Crystal record: Co3Mn2RuO8 (C2/m)

The starting structure is that of RuCo5O8 (C2/m), with the Co on one of its sites replaced by Mn.

VASP relaxed the atoms and the lattice in PBE+U, with PBE PAW potentials (O, Mn_pv, Co, Ru_pv), a 520 eV cutoff, Gaussian smearing of 0.05 eV, U = 3.9 eV on Mn d, U = 3.32 eV on Co d and 5×5×5 k-points along the computed cell's own vectors. r2SCAN was run once at that geometry, with no U, from the same starting spins. The spins are collinear and spin–orbit coupling is left out, so no moment has an orbital part. An atom's moment is the part within a sphere round it, so the atoms' moments needn't add up to the cell's. In a test, such moments on V to Ni lay typically 0.2 to 0.4 μB from measured ordered moments. In a test, a search of spin orders like the one below ended with antiparallel spins for three in four known antiferromagnets, and with parallel ones for seven in eight ferromagnets.

Computing times, on virtual CPUs of a shared Intel Xeon server
Method | k-points | Work | Runs | Total CPU time
PBE+U (VASP) | 5×5×5 | 1 cell of 14 atoms, relaxed | 24 | 35 h
r2SCAN (VASP) | 5×5×5 | 1 cell of 14 atoms, fixed geometry | 1 | 50 min
A total includes any relaxation, mostly from another method's geometry, and further runs for band edges, spin states, other properties or references, whose cells and meshes can differ.

In a metal, r2SCAN tends to overstate moments. The PBE+U formation energy is against the pure elements, each relaxed by the same method but with no U on Mn or Co. It includes the fitted corrections of Wang et al. (2021) that the Materials Project uses: −0.687 eV for each O, −1.668 eV for each Mn and −1.638 eV for each Co. In a test on known compounds, such values lay typically 0.05 eV per atom from measured enthalpies, and over 0.18 in one case of ten. It doesn't show whether the crystal is stable against other compounds.

The crystal is monoclinic, C2/m (No. 12), with a = 10.319 Å, b = 6.097 Å, c = 6.075 Å, β = 125.2°. These and the sites are of the conventional cell, and the computed one has 14 atoms.

Element | Site | Position | Spin moment in PBE+U (μB) | Spin moment in r2SCAN (μB)
O | 4i | 0.2646, 0, 0.2813 | 0.12 | 0.12
O | 8j | 0.4872, 0.2317, 0.2478 | 0.01 | 0.02
O | 4i | 0.7459, 0, 0.1997 | −0.07 | −0.04
Mn | 4e | 1/4, 1/4, 0 | 3.93 | 3.79
Co | 4i | 0.1234, 0, 0.3971 | −2.62 | −2.56
Co | 2b | 0, 1/2, 0 | 2.70 | 2.67
Ru | 2d | 0, 1/2, 1/2 | 1.34 | 1.43

Property | Method and value
Net spin moment of the 14-atom cell | PBE+U gives 7.00 μB, r2SCAN gives 6.99 μB
Formation energy | PBE+U gives −1.592 eV/atom
Volume | PBE+U gives 11.16 Å³ per atom

In PBE+U the state given has antiparallel spins that don't cancel, and no gap or one of under 0.1 eV. Its spins started with sizes of 5 μB on Mn, 4 μB on Co and 2 μB on Ru. The crystal was first relaxed from a start with parallel spins, and two other patterns of signs were then tried at that geometry. The lower lay 48 meV per atom of Co, Mn or Ru below the first state, so it was relaxed in its turn and is the one given. The first had parallel spins, with a net moment of 19.00 μB for this cell. An order that wasn't tried may lie lower. The relaxation kept the symmetry of the atoms and their starting spins. Any distortions of under 0.02 Å were then averaged out.